Crystal record: Zn3CdSe2STe (Pmm2)

This crystal was modelled from Cd4S3Te (Pmm2; itself made from Cd4Se3Te by substitution) by replacing 66.7% of the S by Se in an ordered pattern, then replacing 75% of the Cd by Zn in an ordered pattern.

We optimised the atoms and lattice with plane-wave r2SCAN in VASP, keeping the symmetry. We then ran the hybrid HSE06+D3(BJ) (VASP) on the result. For comparison we relaxed it with PBE (VASP) and the machine-learned potential PET-MAD-S 1.6.

Computing times, on virtual CPUs of a shared server
Method | k-points | One run
r2SCAN (VASP) | 6×3×4 | not given
PBE (VASP) | 6×3×4 | not given
GLLB-SC (GPAW) | 6×3×4 | 1.7 min on 2 CPUs
HSE06+D3(BJ) (VASP) | 3×2×3 | not given
PET-MAD-S 1.6 | n/a | under 1 s on 1 CPU
One run is the wall time to compute the 8-atom cell from scratch, at fixed geometry with those k-points, plus any analysis of its bands, orbitals and charges, which differs between methods.

Spin-orbit coupling is left out of the properties listed below, though the crystal holds Te. The formation energy's elemental references include the S8 molecule.

data_Zn3CdSe2STe
_symmetry_space_group_name_H-M 'Pmm2'
_symmetry_Int_Tables_number 25
_cell_length_a 4.124
_cell_length_b 8.205
_cell_length_c 5.848
_cell_angle_alpha 90
_cell_angle_beta 90
_cell_angle_gamma 90
loop_
_atom_site_label
_atom_site_fract_x
_atom_site_fract_y
_atom_site_fract_z
Se1 0.5 0.2503 0.2377
S1 0 0 0.7844
Zn1 0 0.2381 0.0031
Cd1 0.5 0 0.5266
Zn2 0.5 0.5 0.4668
Te1 0 0.5 0.7406

Cd has 2 S at 2.55 and 2 Se at 2.66 Å.

At 0 K, PET-MAD-S 1.6 finds no imaginary vibration in a supercell of 32 atoms.

Property | r2SCAN | HSE06+D3(BJ) | PBE | PET-MAD-S 1.6
Band gap (eV) | 1.36 | 1.87 | 0.76 | n/a
Formation energy (eV/atom) | −0.764 | n/a | −0.628 | −0.793
Volume per atom (Å³) | 24.73 | n/a | 25.57 | 24.72
Bulk modulus (GPa) | n/a | n/a | n/a | 55
Harmonic-mean electron mass (m_e) | 0.126 | n/a | 0.088 | n/a

In r2SCAN the gap is direct; the valence edge is mainly Te p and Se p.